Pd3Ag3Sn2 (Pmm2)

The starting structure is that of Ag3Sn (Pmmn), with 1/2 of the Ag replaced by Pd in one ordered arrangement.

VASP relaxed the cell in PBE, with PBE PAW potentials (Pd, Ag, Sn_d), a 450 eV cutoff, Gaussian smearing of 0.1 eV. A copy was also relaxed with the machine-learned potential PET-OMat-S.

Computing times, on virtual CPUs of a shared server
Method | k-points | One run
PBE (VASP) | 8×7×8 | 3.2 min on 2 CPUs
PET-OMat-S | n/a | under 1 s on 1 CPU
One run is the wall time to compute the 8-atom cell from scratch, at fixed geometry with those k-points, plus any analysis of its bands, orbitals and charges, which differs between methods.

The density of states is a broadened average over interpolated bands, and can be 20% or more from the value at the Fermi level itself. The k-mesh alone can make changes of about 3% in the density of states, so its trend here is hardly resolved.

Method | Formation energy (eV/atom) | Volume per atom (Å³) | Bulk modulus (GPa) | Density of states at E_F (states/eV per atom)
PBE | −0.238 | 17.73 | n/a | 0.40
PET-OMat-S | −0.259 | 17.70 | 107 | n/a

It has no band gap in PBE.

At 0 K, PET-OMat-S finds no imaginary vibration in a supercell of 64 atoms.

{"space_group": "Pmm2 (No. 25)", "abc_angstrom": [4.736, 5.927, 5.054], "angles": [90, 90, 90], "sites": [["Pd", "1b", 0, 0.5, 0.3439], ["Pd", "2h", 0.5, 0.2496, 0.1695], ["Ag", "1c", 0.5, 0, 0.6765], ["Ag", "2g", 0, 0.2544, 0.8374], ["Sn", "1a", 0, 0, 0.3126], ["Sn", "1d", 0.5, 0.5, 0.6534]]}